Relaxed structures: CsRbNaYCl6

In CsRbNaYCl6, every Rb atom was replaced by K or Tl. Each began in the structure of CsRbNaYCl6, and the atoms and the lattice relaxed within its symmetry.

CsRbNaYCl6 (F-43m), relaxed in r2SCAN (VASP):
{"group": "F-43m", "cell": {"a": 10.67}, "sites": [["Cl", "24f", 0, 0, 0.2456], ["Cs", "4d", 0.25, 0.25, 0.75], ["Na", "4b", 0, 0, 0.5], ["Rb", "4c", 0.25, 0.25, 0.25], ["Y", "4a", 0, 0, 0]]}

CsRbNaYCl6 (F-43m), relaxed in optB88-vdW (CP2K):
{"group": "F-43m", "cell": {"a": 10.657}, "sites": [["Cl", "24f", 0, 0, 0.2457], ["Cs", "4d", 0.25, 0.25, 0.75], ["Na", "4b", 0, 0, 0.5], ["Rb", "4c", 0.25, 0.25, 0.25], ["Y", "4a", 0, 0, 0]]}

CsKNaYCl6 (F-43m), unstable to distortion according to a learned potential, relaxed in PBEsol (Quantum ESPRESSO):
{"group": "F-43m", "cell": {"a": 10.592}, "sites": [["Cl", "24f", 0, 0, 0.2453], ["Cs", "4d", 0.25, 0.25, 0.75], ["K", "4c", 0.25, 0.25, 0.25], ["Na", "4b", 0, 0, 0.5], ["Y", "4a", 0, 0, 0]]}

CsKNaYCl6 (F-43m), unstable to distortion according to a learned potential, relaxed in LDA (GPAW):
{"group": "F-43m", "cell": {"a": 10.343}, "sites": [["Cl", "24f", 0, 0, 0.2478], ["Cs", "4c", 0.25, 0.25, 0.25], ["K", "4d", 0.25, 0.25, 0.75], ["Na", "4b", 0, 0, 0.5], ["Y", "4a", 0, 0, 0]]}

CsKNaYCl6 (F-43m), unstable to distortion according to a learned potential, relaxed in optB88-vdW (CP2K):
{"group": "F-43m", "cell": {"a": 10.637}, "sites": [["Cl", "24f", 0, 0, 0.246], ["Cs", "4d", 0.25, 0.25, 0.75], ["K", "4c", 0.25, 0.25, 0.25], ["Na", "4b", 0, 0, 0.5], ["Y", "4a", 0, 0, 0]]}

CsTlNaYCl6 (F-43m), unstable to distortion according to a learned potential, relaxed in PBEsol (Quantum ESPRESSO):
{"group": "F-43m", "cell": {"a": 10.555}, "sites": [["Cl", "24f", 0, 0, 0.2458], ["Cs", "4c", 0.25, 0.25, 0.25], ["Na", "4b", 0, 0, 0.5], ["Tl", "4d", 0.25, 0.25, 0.75], ["Y", "4a", 0, 0, 0]]}

CsTlNaYCl6 (F-43m), unstable to distortion according to a learned potential, relaxed in LDA (GPAW):
{"group": "F-43m", "cell": {"a": 10.311}, "sites": [["Cl", "24f", 0, 0, 0.2483], ["Cs", "4c", 0.25, 0.25, 0.25], ["Na", "4b", 0, 0, 0.5], ["Tl", "4d", 0.25, 0.25, 0.75], ["Y", "4a", 0, 0, 0]]}

CsTlNaYCl6 (F-43m), unstable to distortion according to a learned potential, relaxed in optB88-vdW (CP2K):
{"group": "F-43m", "cell": {"a": 10.629}, "sites": [["Cl", "24f", 0, 0, 0.2461], ["Cs", "4d", 0.25, 0.25, 0.75], ["Na", "4b", 0, 0, 0.5], ["Tl", "4c", 0.25, 0.25, 0.25], ["Y", "4a", 0, 0, 0]]}

CsKNaYCl6 (F-43m), held on the lattice of CsRbNaYCl6, relaxed in r2SCAN (VASP):
{"group": "F-43m", "cell": {"a": 10.67}, "sites": [["Cl", "24f", 0, 0, 0.2457], ["Cs", "4c", 0.25, 0.25, 0.25], ["K", "4d", 0.25, 0.25, 0.75], ["Na", "4b", 0, 0, 0.5], ["Y", "4a", 0, 0, 0]]}

CsKNaYCl6 (F-43m), held on the lattice of CsRbNaYCl6, relaxed in PBEsol (Quantum ESPRESSO):
{"group": "F-43m", "cell": {"a": 10.615}, "sites": [["Cl", "24f", 0, 0, 0.245], ["Cs", "4d", 0.25, 0.25, 0.75], ["K", "4c", 0.25, 0.25, 0.25], ["Na", "4b", 0, 0, 0.5], ["Y", "4a", 0, 0, 0]]}

CsKNaYCl6 (F-43m), held on the lattice of CsRbNaYCl6, relaxed in LDA (GPAW):
{"group": "F-43m", "cell": {"a": 10.36}, "sites": [["Cl", "24f", 0, 0, 0.2476], ["Cs", "4c", 0.25, 0.25, 0.25], ["K", "4d", 0.25, 0.25, 0.75], ["Na", "4b", 0, 0, 0.5], ["Y", "4a", 0, 0, 0]]}

CsKNaYCl6 (F-43m), held on the lattice of CsRbNaYCl6, relaxed in optB88-vdW (CP2K):
{"group": "F-43m", "cell": {"a": 10.658}, "sites": [["Cl", "24f", 0, 0, 0.2457], ["Cs", "4d", 0.25, 0.25, 0.75], ["K", "4c", 0.25, 0.25, 0.25], ["Na", "4b", 0, 0, 0.5], ["Y", "4a", 0, 0, 0]]}
